Trigonal Ca2BiBr from first principles

This crystal was modelled from Ca2BiI (R-3m) by replacing I by Br.

How was it computed?
We optimised the atoms and lattice with plane-wave HSE06 in our DFT code, keeping the symmetry. We then ran the hybrid HISS+SOC (our DFT code) and RPA@r2SCAN (VASP) on the result. For comparison we relaxed it with r2SCAN (our DFT code).

Computing times, on virtual CPUs of a shared Intel Xeon server
Method | k-points | One run
HSE06 (our DFT code) | 8×8×8 | 1.8 min on 6 CPUs
HSE06 (VASP) | 4×4×4 | not given
r2SCAN (our DFT code) | 8×8×8 | 2.2 min on 1 CPU
r2SCAN+D3(BJ) (GPAW) | 8×8×8 | not given
MS0 (VASP) | 8×8×8 | not given
HISS+SOC (our DFT code) | 5×5×5 | 5.4 min on 4 CPUs
RPA@r2SCAN (VASP) | n/a | not given
One run is the wall time to compute the 4-atom cell from scratch, at fixed geometry with those k-points, plus any analysis of its bands, orbitals and charges, which differs between methods. Semilocal runs correct the energies, forces and stresses of HSE06 (VASP) for a coarse k-mesh, and a single run's time leaves them out. The RPA's time for a cell covers about twenty starts of its program, on the primitive cell and several k-meshes, which count as one run.

The formation energy's elemental references include the Br2 molecule. The RPA's numerical error is about 5 meV per atom in a crystal with a clear gap and 15 in one without, or at times three times that, so it doesn't resolve smaller differences. HISS is a doubly range-separated hybrid on PBE, with exact exchange only at middle range.

What does the calculation predict?
Property | Method and value
Band gap (eV) | HSE06 gives 1.15, r2SCAN gives 1.04, HISS+SOC gives 0.70
Formation energy (eV/atom) | HSE06 gives −1.417, r2SCAN gives −1.527, RPA@r2SCAN gives −1.436
Volume per atom (Å³) | HSE06 gives 33.45, r2SCAN gives 33.01
Harmonic-mean electron mass (m_e) | r2SCAN gives 0.239
Harmonic-mean hole mass (m_e) | r2SCAN gives 0.40

In HSE06 the gap is direct; the valence edge is mainly Bi p and Ca d; the conduction edge is mainly Br s, Ca s and Bi s.

What is known of its stability?
At 0 K, PBEsol in the program VASP finds no imaginary vibration at the zone centre.

Where are the atoms?
{"space_group": "R-3m (No. 166, hexagonal axes)", "abc_angstrom": [4.64, 4.64, 21.525], "angles": [90, 90, 120], "sites": [["Ca", "6c", 0, 0, 0.2591], ["Br", "3b", 0, 0, 0.5], ["Bi", "3a", 0, 0, 0]]}